Relaxed structures: LaYTe6

Biaxial strain was applied to a sheet of LaYTe6 in its plane. Positive strain is tensile. Only the atoms relaxed in the strained cells.

A sheet of LaYTe6, relaxed in PBEsol (VASP):
8
Lattice="4.3199 0 0 0 4.3199 0 0 0 22.2618" pbc="T T F"
Te 2.16 0 6.514
Te 0 2.16 6.514
Y 0 0 8.982
Te 2.16 2.16 9.866
Te 0 0 12.171
La 2.16 2.16 13.166
Te 2.16 0 15.747
Te 0 2.16 15.747

A sheet of LaYTe6, +0.75% biaxial strain in its plane, relaxed in PBEsol (VASP):
8
Lattice="4.3524 0 0 0 4.3524 0 0 0 22.2618" pbc="T T F"
Te 2.176 0 6.54
Te 0 2.176 6.54
Y 0 0 8.993
Te 2.176 2.176 9.865
Te 0 0 12.174
La 2.176 2.176 13.153
Te 2.176 0 15.72
Te 0 2.176 15.72

A sheet of LaYTe6, +1.5% biaxial strain in its plane, relaxed in PBEsol (VASP):
8
Lattice="4.3848 0 0 0 4.3848 0 0 0 22.2618" pbc="T T F"
Te 2.192 0 6.567
Te 0 2.192 6.567
Y 0 0 9.005
Te 2.192 2.192 9.864
Te 0 0 12.177
La 2.192 2.192 13.141
Te 2.192 0 15.693
Te 0 2.192 15.693

A sheet of LaYTe6, +3% biaxial strain in its plane, relaxed in PBEsol (VASP):
8
Lattice="4.4496 0 0 0 4.4496 0 0 0 22.2618" pbc="T T F"
Te 2.225 0 6.618
Te 0 2.225 6.618
Y 0 0 9.027
Te 2.225 2.225 9.861
Te 0 0 12.183
La 2.225 2.225 13.117
Te 2.225 0 15.642
Te 0 2.225 15.642
